Relaxed structures: Ru2Ge3

In Ru2Ge3, one Ru atom in 16 (site 1 of 3) was replaced by Mg, Ti or W. All runs used one cell of 40 atoms, in which the atoms and the lattice relaxed.

Mg substituting for Ru (site 1 of 3) in Ru2Ge3 (P-4c2), 1 in 16, relaxed in r2SCAN:
{"group": "I222", "cell": {"a": 8.168, "b": 8.169, "c": 18.543}, "sites": [["Ge", "4e", 0.1824, 0.5, 0.5], ["Ge", "4f", 0.1585, 0.5, 0], ["Ge", "8k", 0.0052, 0.3282, 0.7514], ["Ge", "8k", 0.0467, 0.2028, 0.0916], ["Ge", "8k", 0.0846, 0.236, 0.5783], ["Ge", "8k", 0.2041, 0.0504, 0.3384], ["Ge", "8k", 0.2311, 0.0805, 0.8243], ["Mg", "2c", 0, 0, 0.5], ["Ru", "2a", 0, 0, 0], ["Ru", "4i", 0, 0, 0.2483], ["Ru", "4j", 0, 0.5, 0.1248], ["Ru", "4j", 0, 0.5, 0.3748], ["Ru", "8k", 0.2437, 0.2449, 0.4364], ["Ru", "8k", 0.2468, 0.2478, 0.1897]]}

Mg substituting for Ru (site 1 of 3) in Ru2Ge3 (P-4c2), 1 in 16, relaxed in PBEsol:
{"group": "I222", "cell": {"a": 8.129, "b": 8.132, "c": 18.451}, "sites": [["Ge", "4g", 0, 0.3408, 0], ["Ge", "4h", 0, 0.3194, 0.5], ["Ge", "8k", 0.0535, 0.2053, 0.1624], ["Ge", "8k", 0.0792, 0.2291, 0.6745], ["Ge", "8k", 0.1714, 0.495, 0.2487], ["Ge", "8k", 0.2042, 0.0502, 0.4095], ["Ge", "8k", 0.234, 0.0838, 0.921], ["Mg", "2a", 0, 0, 0], ["Ru", "2c", 0, 0, 0.5], ["Ru", "4i", 0, 0, 0.2517], ["Ru", "4j", 0, 0.5, 0.1248], ["Ru", "4j", 0, 0.5, 0.3748], ["Ru", "8k", 0.2459, 0.2444, 0.0629], ["Ru", "8k", 0.2478, 0.247, 0.3099]]}

Ti substituting for Ru (site 1 of 3) in Ru2Ge3 (P-4c2), 1 in 16, spin-polarized, relaxed in r2SCAN:
{"group": "I222", "cell": {"a": 8.151, "b": 8.165, "c": 18.508}, "sites": [["Ge", "4e", 0.181, 0.5, 0.5], ["Ge", "4f", 0.161, 0.5, 0], ["Ge", "8k", 0.0042, 0.3275, 0.7514], ["Ge", "8k", 0.05, 0.206, 0.0896], ["Ge", "8k", 0.084, 0.235, 0.5767], ["Ge", "8k", 0.202, 0.0481, 0.3408], ["Ge", "8k", 0.2288, 0.0795, 0.8252], ["Ru", "2a", 0, 0, 0], ["Ru", "4i", 0, 0, 0.2492], ["Ru", "4j", 0, 0.5, 0.1252], ["Ru", "4j", 0, 0.5, 0.3742], ["Ru", "8k", 0.2461, 0.2461, 0.4373], ["Ru", "8k", 0.2478, 0.2476, 0.1884], ["Ti", "2c", 0, 0, 0.5]]}

Ti substituting for Ru (site 1 of 3) in Ru2Ge3 (P-4c2), 1 in 16, spin-polarized, relaxed in PBEsol (doubtful):
{"group": "I222", "cell": {"a": 8.116, "b": 8.121, "c": 18.424}, "sites": [["Ge", "4e", 0.1781, 0.5, 0.5], ["Ge", "4f", 0.1624, 0.5, 0], ["Ge", "8k", 0.004, 0.3281, 0.7514], ["Ge", "8k", 0.0549, 0.2083, 0.0878], ["Ge", "8k", 0.0806, 0.2311, 0.5787], ["Ge", "8k", 0.204, 0.0519, 0.3395], ["Ge", "8k", 0.2261, 0.0776, 0.827], ["Ru", "2a", 0, 0, 0], ["Ru", "4i", 0, 0, 0.2491], ["Ru", "4j", 0, 0.5, 0.1251], ["Ru", "4j", 0, 0.5, 0.3738], ["Ru", "8k", 0.2474, 0.2471, 0.438], ["Ru", "8k", 0.2477, 0.2472, 0.1891], ["Ti", "2c", 0, 0, 0.5]]}

W substituting for Ru (site 1 of 3) in Ru2Ge3 (P-4c2), 1 in 16, spin-polarized, relaxed in r2SCAN:
{"group": "I222", "cell": {"a": 8.142, "b": 8.149, "c": 18.571}, "sites": [["Ge", "4e", 0.1777, 0.5, 0.5], ["Ge", "4f", 0.1685, 0.5, 0], ["Ge", "8k", 0.0026, 0.327, 0.7512], ["Ge", "8k", 0.0581, 0.2117, 0.0857], ["Ge", "8k", 0.0727, 0.2271, 0.5816], ["Ge", "8k", 0.2095, 0.0564, 0.3369], ["Ge", "8k", 0.2227, 0.0726, 0.8284], ["Ru", "2a", 0, 0, 0], ["Ru", "4i", 0, 0, 0.2501], ["Ru", "4j", 0, 0.5, 0.1249], ["Ru", "4j", 0, 0.5, 0.374], ["Ru", "8k", 0.2486, 0.2478, 0.1881], ["Ru", "8k", 0.2495, 0.2507, 0.9367], ["W", "2c", 0, 0, 0.5]]}

W substituting for Ru (site 1 of 3) in Ru2Ge3 (P-4c2), 1 in 16, spin-polarized, relaxed in PBEsol:
{"group": "I222", "cell": {"a": 8.107, "b": 8.107, "c": 18.47}, "sites": [["Ge", "4g", 0, 0.3324, 0], ["Ge", "4h", 0, 0.3242, 0.5], ["Ge", "8k", 0.0574, 0.2086, 0.1628], ["Ge", "8k", 0.0728, 0.2221, 0.671], ["Ge", "8k", 0.172, 0.4969, 0.2487], ["Ge", "8k", 0.2116, 0.0599, 0.4145], ["Ge", "8k", 0.2248, 0.0733, 0.9179], ["Ru", "2c", 0, 0, 0.5], ["Ru", "4i", 0, 0, 0.2502], ["Ru", "4j", 0, 0.5, 0.1248], ["Ru", "4j", 0, 0.5, 0.3741], ["Ru", "8k", 0.2477, 0.2482, 0.311], ["Ru", "8k", 0.2496, 0.2504, 0.0623], ["W", "2a", 0, 0, 0]]}
